Relaxed structures: HfZrSe4

Films of HfZrSe4 with (100) faces were cut to different thicknesses. Each has the bulk's composition, and bare surfaces. The in-plane lattice was held at the bulk's, and all atoms relaxed.

The (100) surface of HfZrSe4 (I-4m2), 7.9 Å film, relaxed in PBEsol (Quantum ESPRESSO):
18
Lattice="5.2774 0 0 0 10.9485 0 0 0 18.2712" pbc="T T F"
Se 2.639 7.984 5.939
Se 0 5.681 5.99
Se 2.639 2.952 6.492
Se 0 10.762 6.496
Hf 2.639 5.421 6.641
Zr 0 8.288 6.63
Hf 0 0.019 9.136
Se 2.639 0.093 9.136
Se 0 2.594 9.136
Zr 2.639 2.7 9.136
Se 2.639 5.492 9.136
Se 0 8.2 9.136
Hf 2.639 5.421 11.63
Zr 0 8.288 11.642
Se 2.639 2.952 11.779
Se 0 10.762 11.775
Se 0 5.681 12.281
Se 2.639 7.984 12.332
